Computed properties of Ni5GaP (P4/mmm)

Ni5GaP was derived from Pd5GaP (P4/mmm) by replacing Pd by Ni.

r2SCAN: meta-GGA DFT, gave the structure
HSE06: hybrid DFT, relaxed for itself
PBEsol: plane-wave DFT, relaxed for itself

Computing times, on virtual CPUs of a shared AMD EPYC server
Method | k-points | One run
r2SCAN | 10×10×6 | 43 s on 1 CPU
PBEsol | 10×10×6 | 27 s on 1 CPU
r2SCAN+rVV10 | 10×10×6 | 32 s on 1 CPU
HSE06 | 8×8×5 | 45 s on 4 CPUs
HSEsol | 8×8×5 | 44 s on 4 CPUs
PBEsol+DMFT (w2dynamics) | 12×12×6 | not given
One run is the wall time to compute the 7-atom cell from scratch, at fixed geometry with those k-points, plus any analysis of its bands, orbitals and charges, which differs between methods. DMFT's k-points and times are for primitive cells, which can have fewer atoms, and one run covers its bands and all the iterations of its loop.

The properties listed below are for a state with no moment on Ni. The formation energy's elemental references include orthorhombic P. HSE06 tends to make a metal's bands too wide and its moments too large, so a GGA is often nearer to measurement. The density of states is a broadened average over interpolated bands, and can be 20% or more from the value at the Fermi level itself.

data_Ni5GaP
_symmetry_space_group_name_H-M 'P4/mmm'
_symmetry_Int_Tables_number 123
_cell_length_a 3.576
_cell_length_b 3.576
_cell_length_c 6.159
_cell_angle_alpha 90
_cell_angle_beta 90
_cell_angle_gamma 90
loop_
_atom_site_label
_atom_site_fract_x
_atom_site_fract_y
_atom_site_fract_z
P1 0 0 0.5
Ga1 0.5 0.5 0
Ni1 0 0 0
Ni2 0 0.5 0.2882

Formation energy (eV/atom): r2SCAN gives −0.449, HSE06 gives −0.483, PBEsol gives −0.496
Volume per atom (Å³): r2SCAN gives 11.25, HSE06 gives 11.23, PBEsol gives 11.17
Bulk modulus (GPa): r2SCAN gives 207, HSE06 gives 203, PBEsol gives 212
Density of states at E_F (states/eV per atom): r2SCAN gives 0.17, HSE06 gives 0.10, PBEsol gives 0.19
Shear modulus (GPa): r2SCAN gives 100, HSE06 gives 100, PBEsol gives 100

It has no band gap in r2SCAN, and the states at the Fermi level are mainly Ni d. It has none in HSE06 or HSEsol either. The machine-learned potential MACE-MPA-0 disagrees on the shear modulus, giving 72 GPa. Dynamical mean-field theory (PBEsol+DMFT in w2dynamics; U = 8.5 eV and J = 0.93 eV on Ni d; a static U of 2 eV on P p) describes the paramagnet at 600 K. Such results depend on U and J, and some true Mott insulators stay metals. The paramagnet is a Fermi liquid. It has a mass enhancement of 1.3 and no large unscreened d moment.

At 0 K, PBEsol finds no imaginary vibration at the zone centre.